Relaxed structures from a DFT study of interstitial Cl in Cu2O (Pn-3m)

They can include metastable forms and reference structures, such as a clean host or a free molecule. Learned potentials proposed many of the starting structures, and made any amorphous part.

A periodic cell (ClCu36O18, atomic moments summing to 1 μB), relaxed in r2SCAN:
55
Lattice="0 -4.2466 -8.4931 -8.4931 0 4.2466 -4.2466 8.4931 0" pbc="T T T"
Cu -4.268 3.741 -8.215
O -3.111 1.032 -7.349
Cu -4.302 -2.037 -6.364
Cu -4.289 2.036 -6.351
Cu -6.451 4.364 -6.432
Cu -1.994 0.003 -6.296
Cu -6.473 0.085 -6.17
O -5.485 3.127 -5.456
O -9.908 3.394 -5.403
O -5.43 -1.11 -5.235
O -0.956 -1.055 -5.192
Cu -4.395 4.223 -4.448
Cu -8.696 4.295 -4.351
Cu -2.078 1.982 -4.253
Cu -2.097 -2.177 -4.231
Cu -4.251 -0.109 -4.242
Cu -8.462 0.32 -4.163
Cu -6.378 2.103 -4.228
Cu -10.719 2.21 -4.23
Cu -6.408 -2.195 -4.096
O -7.484 5.169 -3.287
O -3.041 0.795 -3.211
O -7.507 -3.317 -3.117
O -7.283 1.086 -2.994
Cu -4.066 1.991 -2.26
Cu -6.295 4.154 -2.303
Cu -2.165 -0.555 -2.174
Cu -4.348 6.146 -2.243
Cu -8.467 -2.157 -2.055
Cu -10.653 4.162 -2.087
Cu -8.423 6.266 -2.124
Cu -6.166 -0.022 -2.048
Cu -8.427 2.15 -2.024
O -5.023 3.245 -1.308
O -5.052 -1.045 -0.999
O -9.568 3.171 -1.012
O -5.339 6.893 -0.926
Cu -6.149 2.292 -0.219
Cu -8.37 0.181 -0.059
Cu -4.091 4.26 -0.065
Cu -10.576 6.481 -0.1
Cu -4.127 0.186 0.027
Cu -8.652 4.413 0.01
Cu -2.081 2.637 0.067
Cu -6.476 6.022 0.147
O -11.788 5.373 0.723
O -7.404 1.503 0.84
O -3.096 1.36 1.026
O -7.672 5.328 1.313
Cu -6.435 0.318 1.887
Cu -8.475 2.787 1.854
Cu -10.707 4.575 1.967
Cu -8.724 6.588 2.15
Cl -9.213 1.07 3.068
O -9.586 3.788 3.143

A periodic cell (ClCu36O18, atomic moments summing to 1 μB), relaxed in r2SCAN:
55
Lattice="0 -4.2466 -8.4931 -8.4931 0 4.2466 -4.2466 8.4931 0" pbc="T T T"
O -3.303 1.28 -7.68
Cu -2.311 0.298 -6.482
Cu -4.362 2.209 -6.486
Cu -6.418 4.296 -6.3
Cu -4.467 -2 -6.244
O -1.227 -0.558 -5.279
O -9.214 3.107 -5.317
O -5.391 3.133 -5.263
O -5.632 -1.006 -5.187
Cu -10.479 2.112 -4.42
Cu -7.901 4.054 -4.263
Cu -4.235 4.214 -4.276
Cu -7.018 -1.929 -4.152
Cu -1.9 -1.903 -4.229
Cu -8.626 0.035 -4.16
Cu -4.423 0.024 -4.233
Cu -6.37 2.025 -4.152
Cu -2.251 2.15 -4.227
Cl -9.582 5.258 -3.325
O -3.246 1.009 -3.182
O -6.804 5.246 -3.213
O -7.452 0.991 -3.063
O -8.066 -3.113 -2.987
Cu -4.053 6.415 -2.272
Cu -2.097 -0.041 -2.182
Cu -8.873 -1.801 -2.065
Cu -6.258 -0.018 -2.052
Cu -8.586 2.094 -2.1
Cu -6.042 4.09 -2.06
Cu -7.929 6.406 -2.127
Cu -4.287 1.972 -2.007
Cu -11.16 4.172 -2.009
O -4.984 -1.036 -1.152
O -5.206 7.366 -1.199
O -9.76 3.164 -1.147
O -5.332 2.937 -0.84
Cu -6.272 6.283 -0.155
Cu -8.598 4.159 -0.124
Cu -10.368 6.448 -0.108
Cu -0.317 0.037 0.036
Cu -4.312 4.214 0.014
Cu -4.206 0.085 0.092
Cu -8.537 0.223 0.139
Cu -2.319 2.265 0.111
Cu -6.45 1.992 0.264
O -7.419 5.221 0.815
O -11.553 5.382 0.823
O -3.296 1.194 1.267
O -7.458 0.977 1.422
Cu -10.624 4.303 1.987
Cu -8.376 6.287 1.963
Cu -6.496 4.261 2.071
Cu -6.197 -0.128 2.217
Cu -8.635 2.09 2.322
O -9.746 3.267 3.222

A periodic cell (ClCu36O18, net moment 1 μB), relaxed in HSE06:
55
Lattice="0 -4.2466 -8.4931 -8.4931 0 4.2466 -4.2466 8.4931 0" pbc="T T T"
O -2.732 1.027 -7.57
Cu -3.963 2.039 -6.689
Cu -6.344 4.222 -6.655
Cu -1.94 -0.141 -6.398
Cu -4.202 -2 -6.224
O -5.253 3.003 -5.896
O -9.338 3.376 -5.416
O -1.129 -1.383 -5.324
O -5.225 -0.873 -5.204
Cu -4.046 4.186 -4.862
Cu -6.428 1.968 -4.766
Cu -8.503 -0.02 -4.377
Cu -10.325 2.206 -4.402
Cu -6.297 -2.025 -4.265
Cu -2.14 2.067 -4.172
Cu -2.219 -2.223 -4.08
Cu -4.164 0.113 -4.058
Cu -8.441 4.363 -4.132
O -7.476 1.117 -3.392
O -7.344 -3.215 -3.347
Cl -5.458 3.406 -3.217
O -3.128 1.121 -2.92
O -7.521 5.342 -2.842
Cu -8.491 -2.264 -2.251
Cu -10.553 4.189 -2.252
Cu -4.119 6.233 -2.288
Cu -6.465 0.138 -2.224
Cu -8.516 2.088 -2.212
Cu -2.051 -0.092 -2.051
Cu -4.35 -1.952 -1.995
Cu -4.191 2.119 -1.633
Cu -6.537 4.345 -1.56
O -5.421 -0.814 -1.054
O -9.599 3.081 -1.096
O -5.188 7.231 -1.143
O -5.425 3.251 -0.5
Cu -10.611 6.434 -0.11
Cu -8.623 -0.236 -0.048
Cu -2.135 2.177 0.01
Cu -8.582 4.172 -0.018
Cu -6.316 6.309 -0.014
Cu -4.33 0.142 0.075
Cu -4.053 4.246 0.164
Cu -6.526 2.041 0.27
O -11.606 5.211 0.779
O -7.458 5.24 0.97
O -7.642 0.842 1.071
O -3.237 1.194 1.116
Cu -10.615 4.22 1.962
Cu -8.434 6.43 1.995
Cu -6.383 -0.027 2.088
Cu -8.614 2.005 2.104
Cu -6.361 4.248 2.111
O -9.603 3.177 3.098
Cu -12.627 8.393 4.103

A periodic cell (ClCu36O18, charge -1), relaxed in HSE06:
55
Lattice="0 -4.2466 -8.4931 -8.4931 0 4.2466 -4.2466 8.4931 0" pbc="T T T"
Cu -0.235 -3.925 -8.209
O -3.171 1.25 -7.622
Cu -4.241 2.242 -6.476
Cu -6.376 4.259 -6.361
Cu -4.277 -2.141 -6.276
Cu -2.322 0.264 -6.33
O -5.314 3.164 -5.291
O -5.338 -1.101 -5.157
O -1.486 -0.624 -4.943
Cu -10.358 1.89 -4.567
Cu -8.176 3.864 -4.518
Cu -2.219 2.185 -4.257
Cl -10.48 4.392 -4.268
Cu -8.517 0.014 -4.215
Cu -4.277 0.012 -4.157
Cu -6.324 2.053 -4.203
Cu -4.292 4.255 -4.191
Cu -2.302 -2.058 -4.114
Cu -6.667 -1.776 -3.959
O -7.44 5.095 -3.25
O -7.45 1.073 -3.102
O -3.16 1.065 -3.131
O -7.912 -2.684 -2.762
Cu -8.633 2.161 -2.188
Cu -6.33 4.128 -2.164
Cu -8.471 6.221 -2.195
Cu -6.334 0.017 -2.061
Cu -4.221 2.104 -2.083
Cu -4.15 6.489 -2.072
Cu -2.06 0.074 -2.034
Cu -11.008 4.536 -1.884
Cu -8.943 -1.666 -1.745
O -9.802 3.229 -1.215
O -5.214 -1.132 -1.128
O -5.276 3.139 -1.024
O -5.162 7.594 -0.982
Cu -8.492 4.078 -0.255
Cu -6.164 6.294 -0.171
Cu -4.191 4.279 -0.057
Cu -4.19 -0.023 -0.045
Cu -2.168 2.177 0.007
Cu -10.565 6.343 -0.027
Cu -6.28 2.034 0.058
Cu -8.576 0.179 0.197
O -7.074 4.889 0.61
O -3.222 1.093 1.083
O -11.692 5.349 1.075
O -7.266 0.982 1.193
Cu -8.109 5.913 1.678
Cu -6.056 -0.332 1.849
Cu -6.214 4.058 2.018
Cu -10.608 4.212 2.062
Cu -8.387 2.072 2.203
O -9.105 6.929 2.735
O -9.537 3.167 3.155

A periodic cell (ClCu36O18, net moment 1 μB), relaxed in HSE06:
55
Lattice="0 -4.2466 -8.4931 -8.4931 0 4.2466 -4.2466 8.4931 0" pbc="T T T"
Cu -0.194 -3.928 -8.224
O -3.183 1.234 -7.589
Cu -4.255 2.23 -6.446
Cu -6.388 4.263 -6.354
Cu -4.285 -2.135 -6.298
Cu -2.321 0.23 -6.317
O -5.335 3.192 -5.281
O -5.353 -1.11 -5.17
O -1.461 -0.674 -4.954
Cu -10.384 1.869 -4.555
Cu -8.214 3.857 -4.556
Cu -8.522 0.01 -4.223
Cu -4.286 -0.003 -4.171
Cu -6.364 2.094 -4.223
Cu -2.221 2.158 -4.237
Cu -4.302 4.277 -4.173
Cl -10.359 4.422 -4.18
Cu -2.317 -2.081 -4.125
Cu -6.674 -1.765 -3.957
O -7.505 5.063 -3.302
O -3.187 1.047 -3.128
O -7.46 1.094 -3.131
O -7.866 -2.735 -2.764
Cu -6.367 4.144 -2.18
Cu -8.513 6.214 -2.214
Cu -6.357 0.032 -2.067
Cu -8.629 2.132 -2.148
Cu -4.235 2.109 -2.088
Cu -4.149 6.491 -2.077
Cu -2.069 0.064 -2.042
Cu -8.918 -1.714 -1.76
Cu -10.993 4.505 -1.825
O -9.779 3.208 -1.168
O -5.235 -1.124 -1.135
O -5.29 3.167 -1.051
O -5.138 7.612 -0.993
Cu -8.475 4.082 -0.224
Cu -6.157 6.324 -0.18
Cu -4.189 -0.03 -0.059
Cu -4.204 4.284 -0.056
Cu -6.294 2.058 0.031
Cu -2.174 2.174 0.012
Cu -10.578 6.357 -0.026
Cu -8.566 0.163 0.184
O -7.07 4.935 0.619
O -3.223 1.077 1.086
O -11.68 5.354 1.086
O -7.27 1.002 1.177
Cu -8.09 5.957 1.696
Cu -6.07 -0.305 1.837
Cu -6.217 4.078 2.016
Cu -10.602 4.21 2.067
Cu -8.393 2.09 2.181
O -9.111 6.957 2.757
O -9.54 3.162 3.161

A periodic cell (ClCu36O18, charge +1), relaxed in HSE06:
55
Lattice="0 -4.2466 -8.4931 -8.4931 0 4.2466 -4.2466 8.4931 0" pbc="T T T"
O -3.294 1.235 -7.644
Cu -4.343 2.188 -6.469
Cu -2.317 0.237 -6.448
Cu -4.402 -2.024 -6.304
Cu -6.397 4.25 -6.34
O -5.558 -0.981 -5.27
O -1.236 -0.656 -5.264
O -9.227 3.047 -5.341
O -5.368 3.139 -5.271
Cu -10.509 2.098 -4.408
Cu -4.362 0.02 -4.281
Cu -2.234 2.109 -4.296
Cu -7.927 3.982 -4.274
Cu -4.238 4.236 -4.288
Cu -1.912 -1.995 -4.218
Cu -6.935 -1.876 -4.233
Cu -8.611 0.028 -4.23
Cu -6.355 1.998 -4.202
Cl -9.579 5.249 -3.524
O -3.194 0.979 -3.214
O -6.844 5.148 -3.22
O -7.991 -3.038 -3.101
O -7.45 0.975 -3.121
Cu -2.089 -0.065 -2.168
Cu -4.093 6.376 -2.246
Cu -8.844 -1.831 -2.084
Cu -6.264 -0.053 -2.111
Cu -8.599 2.067 -2.148
Cu -11.118 4.254 -2.07
Cu -7.99 6.301 -2.145
Cu -4.22 1.944 -2.047
Cu -6.041 4.033 -2.049
O -5.026 -1.098 -1.195
O -9.788 3.153 -1.224
O -5.225 7.339 -1.169
O -5.259 2.894 -0.87
Cu -8.621 4.13 -0.197
Cu -6.303 6.257 -0.151
Cu -10.422 6.391 -0.159
Cu -4.182 -0.009 0.034
Cu -0.253 0.028 0.002
Cu -4.276 4.172 0.017
Cu -8.533 0.156 0.118
Cu -2.27 2.165 0.067
Cu -6.396 1.946 0.213
O -7.458 5.172 0.775
O -11.565 5.357 0.86
O -3.281 1.109 1.206
O -7.435 0.954 1.355
Cu -8.37 6.238 1.946
Cu -6.488 4.23 2.001
Cu -10.626 4.259 2.001
Cu -6.204 -0.158 2.196
Cu -8.601 2.088 2.236
O -9.707 3.211 3.201

A periodic cell (ClCu36O18, net moment 1 μB), relaxed in DD-RSH-CAM:
55
Lattice="0 -4.2466 -8.4931 -8.4931 0 4.2466 -4.2466 8.4931 0" pbc="T T T"
O -2.758 1.021 -7.549
Cu -3.984 2.04 -6.692
Cu -6.347 4.229 -6.66
Cu -1.95 -0.14 -6.385
Cu -4.203 -2.016 -6.246
O -5.258 3.012 -5.924
O -9.343 3.354 -5.398
O -1.106 -1.364 -5.318
O -5.231 -0.896 -5.225
Cu -4.024 4.241 -4.877
Cu -6.455 1.955 -4.773
Cu -8.513 -0.028 -4.365
Cu -10.34 2.19 -4.385
Cu -6.302 -2.027 -4.271
Cu -2.142 2.078 -4.18
Cu -2.18 -2.243 -4.089
Cu -4.18 0.106 -4.092
Cu -8.425 4.344 -4.136
O -7.501 1.1 -3.365
O -7.341 -3.2 -3.334
Cl -5.39 3.364 -3.229
O -3.131 1.099 -2.961
O -7.495 5.325 -2.853
Cu -4.135 6.251 -2.257
Cu -8.477 -2.239 -2.243
Cu -6.461 0.12 -2.229
Cu -8.529 2.076 -2.196
Cu -10.546 4.213 -2.242
Cu -2.06 -0.081 -2.058
Cu -4.325 -1.97 -2.014
Cu -4.2 2.105 -1.642
Cu -6.53 4.324 -1.594
O -5.401 -0.833 -1.077
O -9.594 3.099 -1.093
O -5.208 7.254 -1.129
O -5.453 3.267 -0.486
Cu -10.601 6.447 -0.102
Cu -8.608 -0.222 -0.028
Cu -4.316 0.124 0.05
Cu -2.135 2.166 -0.004
Cu -8.58 4.189 -0.027
Cu -6.332 6.319 -0.014
Cu -4.063 4.238 0.165
Cu -6.534 2.038 0.273
O -11.594 5.258 0.828
O -7.473 5.254 0.969
O -7.629 0.846 1.1
O -3.236 1.183 1.096
Cu -10.606 4.235 1.974
Cu -8.453 6.426 2
Cu -6.369 -0.02 2.112
Cu -8.607 2.012 2.114
Cu -6.373 4.232 2.095
O -9.608 3.177 3.1
Cu -12.643 8.412 4.123

A periodic cell (ClCu36O18, charge -1), relaxed in DD-RSH-CAM:
55
Lattice="0 -4.2466 -8.4931 -8.4931 0 4.2466 -4.2466 8.4931 0" pbc="T T T"
Cu -0.226 -3.933 -8.225
O -3.179 1.232 -7.616
Cu -4.244 2.233 -6.477
Cu -6.375 4.258 -6.363
Cu -4.276 -2.146 -6.268
Cu -2.323 0.256 -6.328
O -5.316 3.162 -5.297
O -5.327 -1.084 -5.163
O -1.481 -0.633 -4.949
Cu -10.37 1.901 -4.562
Cu -8.172 3.867 -4.512
Cu -2.215 2.173 -4.252
Cl -10.473 4.397 -4.264
Cu -8.516 0.016 -4.221
Cu -4.266 0.014 -4.159
Cu -6.329 2.049 -4.214
Cu -4.301 4.262 -4.199
Cu -2.295 -2.055 -4.103
Cu -6.662 -1.773 -3.957
O -7.427 5.105 -3.233
O -7.449 1.07 -3.107
O -3.167 1.071 -3.127
O -7.922 -2.687 -2.759
Cu -8.63 2.155 -2.184
Cu -6.326 4.133 -2.152
Cu -8.479 6.22 -2.188
Cu -6.345 0.011 -2.055
Cu -4.22 2.104 -2.082
Cu -4.156 6.488 -2.083
Cu -2.069 0.07 -2.044
Cu -11.001 4.527 -1.886
Cu -8.941 -1.671 -1.742
O -9.79 3.217 -1.195
O -5.219 -1.128 -1.12
O -5.269 3.134 -1.029
O -5.176 7.587 -0.999
Cu -8.481 4.07 -0.247
Cu -6.168 6.294 -0.175
Cu -4.199 4.275 -0.06
Cu -4.183 -0.028 -0.038
Cu -6.287 2.046 0.05
Cu -2.16 2.178 0.013
Cu -10.573 6.346 -0.027
Cu -8.58 0.181 0.189
O -7.077 4.899 0.619
O -3.219 1.094 1.086
O -11.695 5.346 1.07
O -7.274 0.995 1.173
Cu -8.107 5.916 1.682
Cu -6.06 -0.322 1.852
Cu -6.207 4.069 2.018
Cu -10.602 4.22 2.061
Cu -8.386 2.08 2.197
O -9.105 6.921 2.731
O -9.537 3.17 3.155

A periodic cell (ClCu36O18, net moment 1 μB), relaxed in DD-RSH-CAM:
55
Lattice="0 -4.2466 -8.4931 -8.4931 0 4.2466 -4.2466 8.4931 0" pbc="T T T"
Cu -0.227 -3.943 -8.253
O -3.2 1.233 -7.592
Cu -4.263 2.228 -6.447
Cu -6.377 4.269 -6.358
Cu -4.278 -2.128 -6.294
Cu -2.323 0.237 -6.319
O -5.343 3.189 -5.279
O -5.334 -1.088 -5.177
O -1.444 -0.67 -4.966
Cu -10.401 1.888 -4.555
Cu -8.183 3.853 -4.518
Cu -8.529 0.014 -4.221
Cu -4.285 0.007 -4.169
Cu -6.351 2.089 -4.21
Cu -2.224 2.161 -4.243
Cu -4.295 4.271 -4.174
Cl -10.334 4.442 -4.197
Cu -2.3 -2.073 -4.119
Cu -6.677 -1.748 -3.956
O -7.474 5.062 -3.283
O -7.451 1.09 -3.132
O -3.189 1.055 -3.134
O -7.91 -2.746 -2.786
Cu -6.35 4.13 -2.17
Cu -8.518 6.208 -2.216
Cu -6.349 0.031 -2.065
Cu -2.076 0.067 -2.055
Cu -8.627 2.121 -2.144
Cu -4.233 2.107 -2.081
Cu -4.147 6.482 -2.092
Cu -8.921 -1.718 -1.766
Cu -11.012 4.495 -1.845
O -9.783 3.195 -1.176
O -5.234 -1.125 -1.132
O -5.285 3.156 -1.034
O -5.157 7.594 -1.025
Cu -8.484 4.072 -0.227
Cu -6.168 6.311 -0.191
Cu -4.19 -0.03 -0.057
Cu -4.203 4.283 -0.059
Cu -6.295 2.055 0.046
Cu -2.18 2.171 0.01
Cu -10.578 6.359 -0.033
Cu -8.564 0.175 0.186
O -7.094 4.938 0.625
O -3.224 1.073 1.093
O -11.667 5.352 1.078
O -7.274 1.01 1.186
Cu -8.097 5.96 1.707
Cu -6.064 -0.307 1.853
Cu -6.212 4.085 2.009
Cu -10.608 4.211 2.073
Cu -8.4 2.094 2.187
O -9.072 6.964 2.792
O -9.549 3.168 3.163

A periodic cell (ClCu36O18, charge +1), relaxed in DD-RSH-CAM:
55
Lattice="0 -4.2466 -8.4931 -8.4931 0 4.2466 -4.2466 8.4931 0" pbc="T T T"
O -3.227 1.177 -7.536
Cu -4.297 2.204 -6.458
Cu -4.407 -1.983 -6.301
Cu -2.276 0.161 -6.337
Cu -6.407 4.274 -6.344
O -5.582 -0.889 -5.263
O -9.233 2.936 -5.344
O -5.355 3.163 -5.307
O -1.249 -0.77 -5.137
Cu -10.501 2.026 -4.363
Cu -8.605 0.019 -4.251
Cu -4.363 0.074 -4.271
Cu -2.189 2.13 -4.314
Cu -7.988 3.849 -4.265
Cu -4.236 4.239 -4.295
Cu -6.889 -1.765 -4.216
Cu -6.325 2.023 -4.234
Cu -2.001 -2.115 -4.149
Cl -5.357 -3.245 -3.871
O -7.439 0.992 -3.181
O -3.181 1.023 -3.23
O -7.007 5.022 -3.197
O -7.912 -2.91 -3.143
Cu -2.117 -0.05 -2.179
Cu -8.576 2.051 -2.165
Cu -4.138 6.373 -2.201
Cu -6.323 -0.02 -2.089
Cu -4.185 1.988 -2.053
Cu -11.049 4.306 -2.085
Cu -8.149 6.301 -2.113
Cu -8.83 -1.867 -2.008
Cu -6.077 4.025 -2.028
O -9.741 3.159 -1.258
O -5.227 7.417 -1.154
O -5.153 -1.089 -1.141
O -5.2 2.942 -0.869
Cu -8.585 4.155 -0.261
Cu -6.31 6.311 -0.19
Cu -10.52 6.373 -0.112
Cu -0.207 0.11 0
Cu -4.218 4.187 0.048
Cu -4.249 -0.005 0.055
Cu -2.262 2.141 0.063
Cu -8.504 0.108 0.153
Cu -6.333 1.97 0.194
O -7.432 5.189 0.71
O -11.61 5.324 0.939
O -3.305 1.109 1.202
O -7.376 0.972 1.318
Cu -8.372 6.195 1.901
Cu -10.631 4.226 2.042
Cu -6.478 4.279 1.96
Cu -6.184 -0.213 2.154
Cu -8.548 2.088 2.209
O -9.669 3.171 3.2

A periodic cell (ClCu36O18, atomic moments summing to 1 μB), relaxed in r2SCAN:
55
Lattice="0 -4.2466 -8.4931 -8.4931 0 4.2466 -4.2466 8.4931 0" pbc="T T T"
Cu -0.256 -3.913 -8.189
O -3.162 1.291 -7.612
Cu -4.247 2.262 -6.457
Cu -4.296 -2.138 -6.298
Cu -2.32 0.28 -6.32
Cu -6.401 4.273 -6.348
O -5.319 3.199 -5.277
O -5.394 -1.149 -5.146
O -1.484 -0.601 -4.924
Cu -10.343 1.859 -4.575
Cu -8.161 3.83 -4.534
Cu -8.528 0.007 -4.215
Cu -4.307 -0.018 -4.18
Cu -6.346 2.086 -4.214
Cu -2.247 2.188 -4.24
Cu -4.278 4.28 -4.192
Cl -10.347 4.462 -4.217
Cu -2.305 -2.041 -4.112
Cu -6.759 -1.795 -3.968
O -7.442 5.085 -3.28
O -3.189 1.033 -3.14
O -7.46 1.079 -3.129
O -7.926 -2.725 -2.732
Cu -8.638 2.131 -2.167
Cu -6.325 4.135 -2.18
Cu -8.463 6.224 -2.216
Cu -6.352 0.021 -2.091
Cu -4.238 2.086 -2.078
Cu -4.124 6.507 -2.063
Cu -2.061 0.062 -2.039
Cu -11.036 4.511 -1.829
Cu -8.968 -1.675 -1.736
O -5.237 -1.138 -1.169
O -9.803 3.222 -1.206
O -5.276 3.154 -1.021
O -5.125 7.621 -0.974
Cu -8.472 4.084 -0.273
Cu -6.157 6.322 -0.176
Cu -4.209 -0.036 -0.076
Cu -2.185 2.164 0.007
Cu -4.184 4.297 -0.049
Cu -10.567 6.349 -0.035
Cu -6.279 2.033 0.058
Cu -8.562 0.196 0.211
O -7.053 4.901 0.593
O -3.247 1.075 1.07
O -11.675 5.357 1.088
O -7.244 0.979 1.227
Cu -8.094 5.923 1.682
Cu -6.035 -0.352 1.803
Cu -6.214 4.034 1.998
Cu -10.617 4.203 2.084
Cu -8.388 2.068 2.21
O -9.123 6.93 2.739
O -9.541 3.154 3.167
